Sr2Rh4NiBi3 (P-4m2)

Sr2Rh4NiBi3 was modelled from Sr2Rh4NiSb3 (P-4m2) by replacing Sb by Bi.

Method
PBEsol: plane-wave DFT (VASP), gave the structure
MACE-MPA-0: machine-learned potential, relaxed for itself
r2SCAN: meta-GGA DFT (GPAW), at the PBEsol geometry
mBEEF: meta-GGA DFT (VASP), at the PBEsol geometry

Computing times, on virtual CPUs of a shared Intel Xeon server
Method | k-points | One run
PBEsol (VASP) | 8×8×3 | not given
r2SCAN (GPAW) | 8×8×3 | 8 min on 8 CPUs
mBEEF (VASP) | 8×8×3 | not given
MACE-MPA-0 | n/a | under 1 s on 1 CPU
PBEsol+DMFT (w2dynamics) | 8×8×4 | not given
One run is the wall time to compute the 10-atom cell from scratch, at fixed geometry with those k-points, plus any analysis of its bands, orbitals and charges, which differs between methods. DMFT's k-points and times are for primitive cells, which can have fewer atoms, and one run covers its bands and all the iterations of its loop.

mBEEF is a meta-GGA that was fitted to molecules, solids and adsorption together. The density of states is a broadened average over interpolated bands, and can be 20% or more from the value at the Fermi level itself. The spins were started parallel, and another order may lie lower.

Structure
data_Sr2Rh4NiBi3
_symmetry_space_group_name_H-M 'P-4m2'
_symmetry_Int_Tables_number 115
_cell_length_a 4.361
_cell_length_b 4.361
_cell_length_c 11.343
_cell_angle_alpha 90
_cell_angle_beta 90
_cell_angle_gamma 90
loop_
_atom_site_label
_atom_site_fract_x
_atom_site_fract_y
_atom_site_fract_z
Ni1 0 0 0
Sr1 0 0.5 0.2346
Rh1 0.5 0.5 0.5
Rh2 0 0 0.5
Rh3 0.5 0 0.1276
Bi1 0.5 0.5 0
Bi2 0.5 0 0.3631

Stability
At 0 K, MACE-MPA-0 finds no imaginary vibration in a supercell of 40 atoms.

Properties
Property | Method and value
Formation energy (eV/atom) | PBEsol gives −0.287, MACE-MPA-0 gives −0.330
Spin moment per atom (μB) | PBEsol gives 0.06, r2SCAN gives 0.11, mBEEF gives 0.13
Volume per atom (Å³) | PBEsol gives 21.57, MACE-MPA-0 gives 22.54
Bulk modulus (GPa) | MACE-MPA-0 gives 74
Density of states at E_F (states/eV per atom) | PBEsol gives 0.77, r2SCAN gives 0.64, mBEEF gives 0.59

It has no band gap in PBEsol, and the states at the Fermi level are mainly Rh d and Ni d. Dynamical mean-field theory (PBEsol+DMFT in w2dynamics; U = 8.5 eV and J = 0.93 eV on Ni d; U = 4.5 eV and J = 0.67 eV on Rh d) describes the paramagnet at 600 K. Such results depend on U and J. The paramagnet is a Fermi liquid. It has a mass enhancement of 1.6 and no large unscreened d moment.